Relaxed structures: In4Ga4SSe7

Biaxial strain was applied to In4Ga4SSe7 in the (0001) plane. Positive strain is tensile. The atoms and the rest of the lattice relaxed, so that the only stress is the imposed one.

In4Ga4SSe7 (P3m1), -1.5% biaxial strain in the (0001) plane, relaxed in r2SCAN+D3(BJ) (VASP):
{"group": "P3m1", "cell": {"a": 3.802, "c": 33.243}, "sites": [["Ga", "1b", "1/3", "2/3", 0.0806], ["Ga", "1b", "1/3", "2/3", 0.1537], ["Ga", "1c", "2/3", "1/3", 0.8468], ["Ga", "1c", "2/3", "1/3", 0.9202], ["In", "1b", "1/3", "2/3", 0.5901], ["In", "1b", "1/3", "2/3", 0.6735], ["In", "1c", "2/3", "1/3", 0.3271], ["In", "1c", "2/3", "1/3", 0.4106], ["S", "1b", "1/3", "2/3", 0.9491], ["Se", "1b", "1/3", "2/3", 0.2854], ["Se", "1b", "1/3", "2/3", 0.4523], ["Se", "1b", "1/3", "2/3", 0.8127], ["Se", "1c", "2/3", "1/3", 0.0464], ["Se", "1c", "2/3", "1/3", 0.1879], ["Se", "1c", "2/3", "1/3", 0.5484], ["Se", "1c", "2/3", "1/3", 0.7153]]}

In4Ga4SSe7 (P3m1), -1.5% biaxial strain in the (0001) plane, relaxed in PBE+D3(BJ) (GPAW):
{"group": "P3m1", "cell": {"a": 3.816, "c": 32.869}, "sites": [["Ga", "1b", "1/3", "2/3", 0.08], ["Ga", "1b", "1/3", "2/3", 0.1546], ["Ga", "1c", "2/3", "1/3", 0.8458], ["Ga", "1c", "2/3", "1/3", 0.9206], ["In", "1b", "1/3", "2/3", 0.5894], ["In", "1b", "1/3", "2/3", 0.6737], ["In", "1c", "2/3", "1/3", 0.327], ["In", "1c", "2/3", "1/3", 0.4113], ["S", "1b", "1/3", "2/3", 0.9508], ["Se", "1b", "1/3", "2/3", 0.2844], ["Se", "1b", "1/3", "2/3", 0.4541], ["Se", "1b", "1/3", "2/3", 0.8104], ["Se", "1c", "2/3", "1/3", 0.0446], ["Se", "1c", "2/3", "1/3", 0.1902], ["Se", "1c", "2/3", "1/3", 0.5467], ["Se", "1c", "2/3", "1/3", 0.7164]]}

In4Ga4SSe7 (P3m1), -0.75% biaxial strain in the (0001) plane, relaxed in r2SCAN+D3(BJ) (VASP):
{"group": "P3m1", "cell": {"a": 3.831, "c": 33.1}, "sites": [["Ga", "1b", "1/3", "2/3", 0.0803], ["Ga", "1b", "1/3", "2/3", 0.1537], ["Ga", "1c", "2/3", "1/3", 0.8469], ["Ga", "1c", "2/3", "1/3", 0.9207], ["In", "1b", "1/3", "2/3", 0.5899], ["In", "1b", "1/3", "2/3", 0.6737], ["In", "1c", "2/3", "1/3", 0.3267], ["In", "1c", "2/3", "1/3", 0.4106], ["S", "1b", "1/3", "2/3", 0.9493], ["Se", "1b", "1/3", "2/3", 0.2853], ["Se", "1b", "1/3", "2/3", 0.452], ["Se", "1b", "1/3", "2/3", 0.8131], ["Se", "1c", "2/3", "1/3", 0.0464], ["Se", "1c", "2/3", "1/3", 0.1876], ["Se", "1c", "2/3", "1/3", 0.5485], ["Se", "1c", "2/3", "1/3", 0.7152]]}

In4Ga4SSe7 (P3m1), -0.75% biaxial strain in the (0001) plane, relaxed in PBE+D3(BJ) (GPAW):
{"group": "P3m1", "cell": {"a": 3.845, "c": 32.73}, "sites": [["Ga", "1b", "1/3", "2/3", 0.0797], ["Ga", "1b", "1/3", "2/3", 0.1547], ["Ga", "1c", "2/3", "1/3", 0.8458], ["Ga", "1c", "2/3", "1/3", 0.9209], ["In", "1b", "1/3", "2/3", 0.5892], ["In", "1b", "1/3", "2/3", 0.674], ["In", "1c", "2/3", "1/3", 0.3267], ["In", "1c", "2/3", "1/3", 0.4115], ["S", "1b", "1/3", "2/3", 0.9507], ["Se", "1b", "1/3", "2/3", 0.2844], ["Se", "1b", "1/3", "2/3", 0.4539], ["Se", "1b", "1/3", "2/3", 0.8106], ["Se", "1c", "2/3", "1/3", 0.0446], ["Se", "1c", "2/3", "1/3", 0.19], ["Se", "1c", "2/3", "1/3", 0.5469], ["Se", "1c", "2/3", "1/3", 0.7164]]}

In4Ga4SSe7 (P3m1), +0.75% biaxial strain in the (0001) plane, relaxed in r2SCAN+D3(BJ) (VASP):
{"group": "P3m1", "cell": {"a": 3.889, "c": 32.811}, "sites": [["Ga", "1b", "1/3", "2/3", 0.0794], ["Ga", "1b", "1/3", "2/3", 0.1537], ["Ga", "1c", "2/3", "1/3", 0.8467], ["Ga", "1c", "2/3", "1/3", 0.9211], ["In", "1b", "1/3", "2/3", 0.5897], ["In", "1b", "1/3", "2/3", 0.6744], ["In", "1c", "2/3", "1/3", 0.3264], ["In", "1c", "2/3", "1/3", 0.4111], ["S", "1b", "1/3", "2/3", 0.949], ["Se", "1b", "1/3", "2/3", 0.2856], ["Se", "1b", "1/3", "2/3", 0.4519], ["Se", "1b", "1/3", "2/3", 0.8134], ["Se", "1c", "2/3", "1/3", 0.0462], ["Se", "1c", "2/3", "1/3", 0.1871], ["Se", "1c", "2/3", "1/3", 0.549], ["Se", "1c", "2/3", "1/3", 0.7153]]}

In4Ga4SSe7 (P3m1), +0.75% biaxial strain in the (0001) plane, relaxed in PBE+D3(BJ) (GPAW):
{"group": "P3m1", "cell": {"a": 3.903, "c": 32.437}, "sites": [["Ga", "1b", "1/3", "2/3", 0.0792], ["Ga", "1b", "1/3", "2/3", 0.1549], ["Ga", "1c", "2/3", "1/3", 0.8456], ["Ga", "1c", "2/3", "1/3", 0.9215], ["In", "1b", "1/3", "2/3", 0.589], ["In", "1b", "1/3", "2/3", 0.6746], ["In", "1c", "2/3", "1/3", 0.3262], ["In", "1c", "2/3", "1/3", 0.4118], ["S", "1b", "1/3", "2/3", 0.9505], ["Se", "1b", "1/3", "2/3", 0.2845], ["Se", "1b", "1/3", "2/3", 0.4536], ["Se", "1b", "1/3", "2/3", 0.811], ["Se", "1c", "2/3", "1/3", 0.0446], ["Se", "1c", "2/3", "1/3", 0.1896], ["Se", "1c", "2/3", "1/3", 0.5472], ["Se", "1c", "2/3", "1/3", 0.7163]]}

In4Ga4SSe7 (P3m1), +1.5% biaxial strain in the (0001) plane, relaxed in r2SCAN+D3(BJ) (VASP):
{"group": "P3m1", "cell": {"a": 3.918, "c": 32.646}, "sites": [["Ga", "1b", "1/3", "2/3", 0.0793], ["Ga", "1b", "1/3", "2/3", 0.154], ["Ga", "1c", "2/3", "1/3", 0.8465], ["Ga", "1c", "2/3", "1/3", 0.9214], ["In", "1b", "1/3", "2/3", 0.5895], ["In", "1b", "1/3", "2/3", 0.6746], ["In", "1c", "2/3", "1/3", 0.326], ["In", "1c", "2/3", "1/3", 0.4112], ["S", "1b", "1/3", "2/3", 0.949], ["Se", "1b", "1/3", "2/3", 0.2856], ["Se", "1b", "1/3", "2/3", 0.4517], ["Se", "1b", "1/3", "2/3", 0.8135], ["Se", "1c", "2/3", "1/3", 0.0463], ["Se", "1c", "2/3", "1/3", 0.1871], ["Se", "1c", "2/3", "1/3", 0.549], ["Se", "1c", "2/3", "1/3", 0.7152]]}

In4Ga4SSe7 (P3m1), +1.5% biaxial strain in the (0001) plane, relaxed in PBE+D3(BJ) (GPAW):
{"group": "P3m1", "cell": {"a": 3.932, "c": 32.282}, "sites": [["Ga", "1b", "1/3", "2/3", 0.0789], ["Ga", "1b", "1/3", "2/3", 0.155], ["Ga", "1c", "2/3", "1/3", 0.8455], ["Ga", "1c", "2/3", "1/3", 0.9218], ["In", "1b", "1/3", "2/3", 0.5887], ["In", "1b", "1/3", "2/3", 0.6748], ["In", "1c", "2/3", "1/3", 0.326], ["In", "1c", "2/3", "1/3", 0.412], ["S", "1b", "1/3", "2/3", 0.9504], ["Se", "1b", "1/3", "2/3", 0.2845], ["Se", "1b", "1/3", "2/3", 0.4535], ["Se", "1b", "1/3", "2/3", 0.8112], ["Se", "1c", "2/3", "1/3", 0.0446], ["Se", "1c", "2/3", "1/3", 0.1894], ["Se", "1c", "2/3", "1/3", 0.5473], ["Se", "1c", "2/3", "1/3", 0.7163]]}

In4Ga4SSe7 (P3m1), +1.5% biaxial strain in the (0001) plane, other dimensions held, relaxed in r2SCAN+D3(BJ) (VASP):
{"group": "P3m1", "cell": {"a": 3.918, "c": 32.951}, "sites": [["Ga", "1b", "1/3", "2/3", 0.0795], ["Ga", "1b", "1/3", "2/3", 0.1536], ["Ga", "1c", "2/3", "1/3", 0.8467], ["Ga", "1c", "2/3", "1/3", 0.921], ["In", "1b", "1/3", "2/3", 0.5898], ["In", "1b", "1/3", "2/3", 0.6743], ["In", "1c", "2/3", "1/3", 0.3266], ["In", "1c", "2/3", "1/3", 0.4111], ["S", "1b", "1/3", "2/3", 0.9484], ["Se", "1b", "1/3", "2/3", 0.2864], ["Se", "1b", "1/3", "2/3", 0.4513], ["Se", "1b", "1/3", "2/3", 0.8139], ["Se", "1c", "2/3", "1/3", 0.0467], ["Se", "1c", "2/3", "1/3", 0.1865], ["Se", "1c", "2/3", "1/3", 0.5496], ["Se", "1c", "2/3", "1/3", 0.7146]]}

In4Ga4SSe7 (P3m1), +1.5% biaxial strain in the (0001) plane, other dimensions held, relaxed in PBE+D3(BJ) (GPAW):
{"group": "P3m1", "cell": {"a": 3.932, "c": 32.584}, "sites": [["Ga", "1b", "1/3", "2/3", 0.0793], ["Ga", "1b", "1/3", "2/3", 0.1549], ["Ga", "1c", "2/3", "1/3", 0.8456], ["Ga", "1c", "2/3", "1/3", 0.9213], ["In", "1b", "1/3", "2/3", 0.589], ["In", "1b", "1/3", "2/3", 0.6744], ["In", "1c", "2/3", "1/3", 0.3264], ["In", "1c", "2/3", "1/3", 0.4118], ["S", "1b", "1/3", "2/3", 0.9498], ["Se", "1b", "1/3", "2/3", 0.2852], ["Se", "1b", "1/3", "2/3", 0.453], ["Se", "1b", "1/3", "2/3", 0.8115], ["Se", "1c", "2/3", "1/3", 0.0453], ["Se", "1c", "2/3", "1/3", 0.1891], ["Se", "1c", "2/3", "1/3", 0.5478], ["Se", "1c", "2/3", "1/3", 0.7156]]}
